Relaxed structures: CaSc4NiO8

In CaSc4NiO8, one O atom in 16 (next to 1 Ni and 3 Sc) was replaced by N, F or Cl. All runs used one cell of 28 atoms, in which the atoms and the lattice relaxed.

CaSc4NiO8 (R3m), spin-polarized, relaxed in r2SCAN+rVV10:
{"group": "R3m", "cell": {"a": 6.322, "c": 15.052}, "sites": [["Ca", "3a", 0, 0, 0.999], ["Ni", "3a", 0, 0, 0.3758], ["O", "3a", 0, 0, 0.1422], ["O", "3a", 0, 0, 0.6196], ["O", "9b", 0.0152, 0.5076, 0.1311], ["O", "9b", 0.1884, 0.3768, 0.955], ["Sc", "3a", 0, 0, 0.7537], ["Sc", "9b", 0.0065, 0.5033, 0.8781]]}

CaSc4NiO8 (R3m), spin-polarized, relaxed in HSE06:
{"group": "R3m", "cell": {"a": 6.324, "c": 15.153}, "sites": [["Ca", "3a", 0, 0, 0.9998], ["Ni", "3a", 0, 0, 0.3749], ["O", "3a", 0, 0, 0.1427], ["O", "3a", 0, 0, 0.62], ["O", "9b", 0.0148, 0.5074, 0.1314], ["O", "9b", 0.188, 0.376, 0.9541], ["Sc", "3a", 0, 0, 0.754], ["Sc", "9b", 0.0069, 0.5034, 0.8783]]}

N substituting for O (next to 1 Ni and 3 Sc) in CaSc4NiO8 (R3m), 1 in 16, spin-polarized, relaxed in r2SCAN:
28
Lattice="-3.155 5.4887 0.0386 3.1759 5.5008 0 0.0542 -3.6985 -10.0457" pbc="T T T"
Ni 0.051 -0.029 -9.421
Sc 0.059 3.633 -8.718
O 0.061 1.733 -8.014
O -1.585 4.582 -8.007
O 1.706 4.581 -8.014
O 0.068 7.295 -7.85
Sc 0.068 -1.903 -6.848
Sc -1.54 0.889 -6.838
Sc 1.682 0.893 -6.848
O 0.07 -0.04 -5.748
O -1.729 2.576 -5.638
O 1.918 2.56 -5.622
O 0.081 5.71 -5.638
Ca 0.093 3.613 -4.992
Ni 0.102 7.276 -4.34
Sc -0.005 0.003 -3.731
N 1.444 6.501 -3.165
O -1.488 6.484 -3.043
O -0.008 9.048 -3.043
O -0.018 3.677 -2.857
Sc -1.572 2.765 -1.847
Sc 1.538 2.779 -1.841
Sc -0.005 5.48 -1.847
O -0.006 2.073 -0.672
O 1.377 4.47 -0.672
O -0.007 7.338 -0.67
O -1.384 4.466 -0.641
Ca 3.167 5.506 -0.012

N substituting for O (next to 1 Ni and 3 Sc) in CaSc4NiO8 (R3m), 1 in 16, spin-polarized, relaxed in PBEsol:
28
Lattice="-3.1422 5.4678 0.0356 3.1641 5.4805 0 0.0494 -3.6821 -9.9489" pbc="T T T"
Ni 0.048 -0.028 -9.322
Sc 0.056 3.621 -8.641
O 0.059 1.735 -7.933
O -1.578 4.565 -7.932
O 1.691 4.562 -7.933
O 0.065 7.27 -7.785
Sc 0.063 -1.893 -6.789
Sc -1.536 0.887 -6.78
Sc 1.671 0.892 -6.789
O 0.067 -0.038 -5.699
O 1.912 2.55 -5.558
O -1.727 2.567 -5.58
O 0.077 5.693 -5.58
Ca 0.09 3.602 -4.956
Ni 0.099 7.25 -4.296
Sc -0.013 0.008 -3.696
N 1.435 6.479 -3.144
O -1.487 6.457 -3.011
O -0.008 9.02 -3.011
O -0.015 3.662 -2.836
Sc -1.566 2.75 -1.839
Sc 1.532 2.769 -1.823
Sc 0 5.462 -1.839
O -0.007 2.07 -0.653
O 1.368 4.452 -0.653
O -0.005 7.31 -0.673
O -1.37 4.445 -0.622
Ca -0.006 0.004 -0.025

N substituting for O (next to 1 Ni and 3 Sc) in CaSc4NiO8 (R3m), 1 in 16, spin-polarized, relaxed in r2SCAN+rVV10 (doubtful):
28
Lattice="-3.1653 5.4761 0.0407 3.1598 5.4729 0 0.0661 -3.6868 -10.0811" pbc="T T T"
Ni 0.051 -0.029 -9.422
Sc 0.045 3.623 -8.731
O 0.058 1.712 -8.077
O -1.604 4.575 -8.059
O 1.706 4.566 -8.077
O 0.054 7.266 -7.897
Sc 0.066 -1.898 -6.885
Sc -1.547 0.893 -6.873
Sc 1.677 0.892 -6.885
O 0.071 -0.041 -5.778
O -1.708 2.585 -5.706
O 1.893 2.556 -5.687
O 0.067 5.66 -5.706
Ca 0.097 3.592 -5.01
Ni 0.139 7.217 -4.331
Sc 0.051 -0.029 -3.758
N 1.456 6.457 -3.164
O -1.521 6.456 -3.013
O -0.032 9.035 -3.013
O -0.043 3.674 -2.854
Sc -1.583 2.769 -1.799
Sc 1.523 2.769 -1.835
Sc -0.03 5.459 -1.799
O -0.017 2.079 -0.662
O 1.351 4.448 -0.662
O -0.029 7.314 -0.664
O -1.401 4.458 -0.636
Ca 3.134 5.488 -0.018

F substituting for O (next to 1 Ni and 3 Sc) in CaSc4NiO8 (R3m), 1 in 16, spin-polarized, relaxed in r2SCAN:
28
Lattice="-3.2234 5.5131 -0.0819 3.1628 5.4781 0 -0.11 -3.5886 -10.0642" pbc="T T T"
Ni -0.133 0.077 -9.426
Sc -0.151 3.74 -8.767
O -0.173 1.805 -8.163
O -1.837 4.712 -8.218
O 1.513 4.725 -8.163
O -0.145 7.388 -8.015
Sc -0.155 -1.79 -6.921
Sc -1.804 1.042 -6.878
Sc 1.473 1.029 -6.921
O 1.508 2.781 -5.953
O -0.148 0.085 -5.765
O -2.002 2.781 -5.787
O -0.247 5.822 -5.787
Ca -0.171 3.751 -5.094
Ni -0.226 7.435 -4.437
Sc 0.222 -0.128 -3.81
O -1.501 6.407 -3.089
O 0.026 9.053 -3.089
O 0.002 3.651 -2.909
F 1.867 6.226 -2.779
Sc 1.565 2.749 -1.846
Sc -1.559 2.794 -1.825
Sc -0.037 5.431 -1.825
O -0.013 7.312 -0.773
O -0.003 2.08 -0.703
O 1.36 4.441 -0.703
O -1.412 4.468 -0.735
Ca -0.01 0.006 -0.029

F substituting for O (next to 1 Ni and 3 Sc) in CaSc4NiO8 (R3m), 1 in 16, spin-polarized, relaxed in PBEsol:
28
Lattice="-3.2089 5.4922 -0.0799 3.152 5.4594 0 -0.1086 -3.5769 -9.9748" pbc="T T T"
Ni -0.134 0.077 -9.339
Sc -0.14 3.721 -8.688
O -0.162 1.799 -8.079
O -1.805 4.682 -8.124
O 1.514 4.7 -8.079
O -0.135 7.357 -7.935
Sc -0.145 -1.784 -6.859
Sc 1.472 1.018 -6.859
Sc -1.786 1.031 -6.815
O 1.514 2.765 -5.878
O -0.14 0.081 -5.714
O -1.993 2.759 -5.713
O -0.234 5.806 -5.713
Ca -0.168 3.736 -5.053
Ni -0.253 7.425 -4.422
Sc 0.22 -0.127 -3.771
O -1.483 6.391 -3.08
O 0.028 9.008 -3.08
O -0.003 3.641 -2.883
F 1.829 6.223 -2.806
Sc 1.56 2.739 -1.84
Sc -1.553 2.79 -1.799
Sc -0.04 5.409 -1.799
O -0.012 7.286 -0.769
O -0.001 2.065 -0.703
O 1.363 4.428 -0.703
O -1.422 4.461 -0.729
Ca 3.134 5.47 -0.02

F substituting for O (next to 1 Ni and 3 Sc) in CaSc4NiO8 (R3m), 1 in 16, spin-polarized, relaxed in r2SCAN+rVV10:
28
Lattice="-3.2162 5.5009 -0.0821 3.1559 5.4661 0 -0.1105 -3.5803 -10.0242" pbc="T T T"
Ni -0.134 0.077 -9.388
Sc -0.153 3.732 -8.733
O -1.835 4.704 -8.186
O -0.178 1.802 -8.131
O 1.507 4.719 -8.131
O -0.147 7.373 -7.987
Sc -0.158 -1.782 -6.898
Sc -1.803 1.041 -6.85
Sc 1.464 1.028 -6.898
O 1.502 2.777 -5.927
O -2.004 2.78 -5.758
O -0.253 5.812 -5.758
O -0.155 0.089 -5.746
Ca -0.174 3.744 -5.076
Ni -0.223 7.417 -4.413
Sc 0.224 -0.13 -3.799
O -1.496 6.393 -3.077
O 0.027 9.031 -3.077
O 0.007 3.64 -2.901
F 1.87 6.209 -2.76
Sc 1.566 2.74 -1.838
Sc -1.553 2.784 -1.821
Sc -0.032 5.419 -1.821
O -0.012 7.295 -0.771
O -0.001 2.074 -0.695
O 1.359 4.43 -0.695
O -1.406 4.456 -0.732
Ca -0.005 0.003 -0.034

F substituting for O (next to 1 Ni and 3 Sc) in CaSc4NiO8 (R3m), 1 in 16, spin-polarized, relaxed in HSE06:
28
Lattice="-3.2071 5.5031 -0.0665 3.1623 5.4772 0 -0.0898 -3.5997 -10.1294" pbc="T T T"
Ni -0.101 0.058 -9.481
Sc -0.116 3.718 -8.8
O -1.799 4.69 -8.256
O -0.14 1.782 -8.217
O 1.549 4.708 -8.217
O -0.11 7.366 -8.044
Sc -0.126 -1.807 -6.958
Sc 1.502 1.013 -6.958
Sc -1.77 1.022 -6.919
O 1.51 2.78 -6.03
O -0.112 0.064 -5.783
O -1.944 2.758 -5.845
O -0.199 5.782 -5.845
Ca -0.14 3.732 -5.106
Ni -0.203 7.42 -4.482
Sc 0.212 -0.122 -3.815
O -1.502 6.397 -3.073
O 0.034 9.057 -3.073
O -0.005 3.654 -2.905
F 1.829 6.247 -2.833
Sc 1.56 2.751 -1.851
Sc -1.557 2.802 -1.81
Sc -0.042 5.425 -1.81
O -0.002 7.304 -0.758
O -0.001 2.072 -0.715
O 1.367 4.442 -0.715
O -1.409 4.465 -0.726
Ca 3.148 5.486 -0.005

Cl substituting for O (next to 1 Ni and 3 Sc) in CaSc4NiO8 (R3m), 1 in 16, spin-polarized, relaxed in r2SCAN:
28
Lattice="-3.1807 5.5366 0.236 3.2045 5.5503 0 0.3672 -3.9122 -10.3586" pbc="T T T"
Ni 0.305 -0.176 -9.564
Sc 0.358 3.493 -8.658
O 0.386 1.508 -8.286
O 2.091 4.461 -8.286
O -1.34 4.474 -8.196
O 0.403 7.168 -7.97
Sc 0.43 -2.12 -7.135
Sc 2.051 0.688 -7.135
Sc -1.214 0.701 -6.962
O 2.159 2.454 -6.05
O 0.48 -0.277 -5.929
O -1.2 2.484 -5.938
O 0.454 5.348 -5.938
Ca 0.53 3.394 -4.877
Ni 0.37 7.187 -4.769
Sc -2.364 5.065 -3.7
Cl 1.678 6.432 -3.151
O -0.637 4.068 -2.929
O -1.69 6.658 -2.674
O -0.202 9.236 -2.674
Sc 1.508 2.83 -1.693
Sc -1.773 2.971 -1.529
Sc -0.255 5.6 -1.529
O -0.131 2.215 -0.644
O 1.221 4.557 -0.644
O -1.55 4.595 -0.396
O -0.094 7.454 -0.429
Ca 3.01 5.663 -0.006

Cl substituting for O (next to 1 Ni and 3 Sc) in CaSc4NiO8 (R3m), 1 in 16, spin-polarized, relaxed in PBEsol:
28
Lattice="-3.1725 5.5144 0.2365 3.1893 5.5241 0 0.372 -3.8975 -10.2767" pbc="T T T"
Ni 0.308 -0.178 -9.49
Sc 0.358 3.476 -8.587
O 0.388 1.502 -8.22
O 2.082 4.437 -8.22
O -1.337 4.454 -8.137
O 0.401 7.134 -7.908
Sc 0.436 -2.111 -7.082
Sc 2.046 0.678 -7.082
Sc -1.202 0.694 -6.916
O 2.162 2.434 -5.989
O 0.481 -0.278 -5.891
O -1.183 2.477 -5.887
O 0.452 5.31 -5.887
Ca 0.535 3.374 -4.823
Ni 0.4 7.134 -4.785
Sc -2.355 5.043 -3.668
Cl 1.648 6.414 -3.142
O -0.646 4.056 -2.905
O -1.708 6.629 -2.639
O -0.216 9.213 -2.639
Sc 1.503 2.815 -1.667
Sc -1.771 2.961 -1.508
Sc -0.261 5.577 -1.508
O -0.136 2.201 -0.636
O 1.215 4.541 -0.636
O -1.55 4.578 -0.376
O -0.097 7.421 -0.417
Ca 2.994 5.637 -0.009

Cl substituting for O (next to 1 Ni and 3 Sc) in CaSc4NiO8 (R3m), 1 in 16, spin-polarized, relaxed in r2SCAN+rVV10:
28
Lattice="-3.1683 5.5178 0.2409 3.1944 5.5328 0 0.374 -3.9044 -10.3327" pbc="T T T"
Ni 0.313 -0.18 -9.537
Sc 0.364 3.478 -8.637
O 0.391 1.497 -8.268
O 2.093 4.446 -8.268
O -1.331 4.457 -8.173
O 0.411 7.14 -7.945
Sc 0.435 -2.117 -7.117
Sc 2.051 0.681 -7.117
Sc -1.2 0.693 -6.939
O 2.152 2.446 -6.041
O 0.485 -0.28 -5.921
O -1.187 2.47 -5.912
O 0.462 5.325 -5.912
Ca 0.542 3.376 -4.853
Ni 0.361 7.169 -4.731
Sc -2.337 5.038 -3.697
Cl 1.681 6.407 -3.133
O -0.61 4.041 -2.908
O -1.681 6.637 -2.679
O -0.2 9.203 -2.679
Sc 1.484 2.832 -1.703
Sc -1.772 2.956 -1.518
Sc -0.251 5.589 -1.518
O -0.131 2.205 -0.636
O 1.22 4.544 -0.636
O -1.546 4.581 -0.391
O -0.098 7.434 -0.423
Ca 3.001 5.644 -0.003

Cl substituting for O (next to 1 Ni and 3 Sc) in CaSc4NiO8 (R3m), 1 in 16, spin-polarized, relaxed in HSE06:
28
Lattice="-3.1849 5.5339 0.2255 3.2001 5.5427 0 0.3522 -3.8985 -10.3835" pbc="T T T"
Ni 0.297 -0.172 -9.593
Sc 0.341 3.498 -8.693
O 0.374 1.518 -8.308
O 2.072 4.46 -8.308
O -1.354 4.477 -8.22
O 0.379 7.172 -7.997
Sc 0.412 -2.114 -7.149
Sc 2.037 0.7 -7.149
Sc -1.234 0.713 -6.985
O 2.127 2.467 -6.077
O -1.229 2.485 -5.977
O 0.434 5.365 -5.977
O 0.474 -0.274 -5.935
Ca 0.487 3.414 -4.935
Ni 0.298 7.219 -4.706
Sc -2.371 5.064 -3.711
Cl 1.677 6.422 -3.15
O -0.647 4.069 -2.95
O -1.685 6.64 -2.684
O -0.193 9.225 -2.684
Sc 1.517 2.82 -1.705
Sc -1.764 2.967 -1.543
Sc -0.252 5.587 -1.543
O -0.125 2.208 -0.662
O 1.226 4.547 -0.662
O -1.545 4.587 -0.412
O -0.092 7.444 -0.442
Ca 3.014 5.65 -0.002
